Relaxed structures: Ti5SnN6

In Ti5SnN6, every Ti atom was replaced by V, Fe, Zr or Hf. Each began in the structure of Ti5SnN6, and the atoms and the lattice relaxed within its symmetry.

Ti5SnN6 (C2/m), relaxed in PBEsol (VASP):
{"group": "C2/m", "cell": {"a": 5.242, "b": 9.108, "c": 5.252, "beta": 109.13}, "sites": [["N", "4i", 0.2499, 0.5, 0.2501], ["N", "8j", 0.2488, 0.1658, 0.2453], ["Sn", "2d", 0, 0.5, 0.5], ["Ti", "2a", 0, 0, 0], ["Ti", "4g", 0, 0.331, 0], ["Ti", "4h", 0, 0.1689, 0.5]]}

Zr5SnN6 (C2/m), held on the lattice of Ti5SnN6, relaxed in PBEsol (VASP):
{"group": "C2/m", "cell": {"a": 5.242, "b": 9.108, "c": 5.251, "beta": 109.13}, "sites": [["N", "4i", 0.2411, 0.5, 0.254], ["N", "8j", 0.2426, 0.3391, 0.7446], ["Sn", "2d", 0, 0.5, 0.5], ["Zr", "2a", 0, 0, 0], ["Zr", "4g", 0, 0.3304, 0], ["Zr", "4h", 0, 0.1674, 0.5]]}
